Relaxed structures: In3GaSe2S2

One point defect at a time was put into In3GaSe2S2: S vacancy (site 2 of 2); In vacancy (next to 1 Ga and 3 S). The perfect cell has 32 atoms. Its lattice was held, and the atoms relaxed.

In3GaSe2S2 (R3m), relaxed in PBE+D3(BJ) (VASP):
{"group": "R3m", "cell": {"a": 3.888, "c": 48.519}, "sites": [["Ga", "3a", 0, 0, 0.5003], ["In", "3a", 0, 0, 0.0006], ["In", "3a", 0, 0, 0.0581], ["In", "3a", 0, 0, 0.5544], ["S", "3a", 0, 0, 0.4159], ["S", "3a", 0, 0, 0.9121], ["Se", "3a", 0, 0, 0.3059], ["Se", "3a", 0, 0, 0.8103]]}

A neutral S vacancy (site 2 of 2) in In3GaSe2S2 (R3m), 32-atom cell, relaxed in PBE+D3(BJ) (VASP):
{"group": "R3m", "cell": {"a": 7.776, "c": 48.519}, "sites": [["Ga", "3a", 0, 0, 0.5016], ["Ga", "9b", 0.0054, 0.5027, 0.5011], ["In", "3a", 0, 0, 0.0003], ["In", "3a", 0, 0, 0.0577], ["In", "3a", 0, 0, 0.5556], ["In", "9b", 0.032, 0.516, 0.5561], ["In", "9b", 0.1669, 0.3337, 0.333], ["In", "9b", 0.1671, 0.3341, 0.3906], ["S", "3a", 0, 0, 0.415], ["S", "9b", 0.0004, 0.5002, 0.4153], ["S", "9b", 0.0041, 0.502, 0.9119], ["Se", "3a", 0, 0, 0.3051], ["Se", "3a", 0, 0, 0.8096], ["Se", "9b", 0, 0.5, 0.8117], ["Se", "9b", 0.1677, 0.3354, 0.6382]]}

A neutral In vacancy (next to 1 Ga and 3 S) in In3GaSe2S2 (R3m), 32-atom cell, spin-polarized, relaxed in PBE+D3(BJ) (VASP):
{"group": "R3m", "cell": {"a": 7.776, "c": 48.519}, "sites": [["Ga", "3a", 0, 0, 0.9759], ["Ga", "9b", 0.0136, 0.5068, 0.0047], ["In", "3a", 0, 0, 0.5003], ["In", "3a", 0, 0, 0.558], ["In", "9b", 0.0044, 0.5022, 0.5003], ["In", "9b", 0.1671, 0.3343, 0.8917], ["In", "9b", 0.1737, 0.3473, 0.3936], ["S", "3a", 0, 0, 0.4134], ["S", "3a", 0, 0, 0.918], ["S", "9b", 0.0002, 0.5001, 0.9161], ["S", "9b", 0.183, 0.366, 0.7418], ["Se", "3a", 0, 0, 0.3113], ["Se", "3a", 0, 0, 0.8046], ["Se", "9b", 0.0015, 0.5008, 0.806], ["Se", "9b", 0.0231, 0.5115, 0.3108]]}
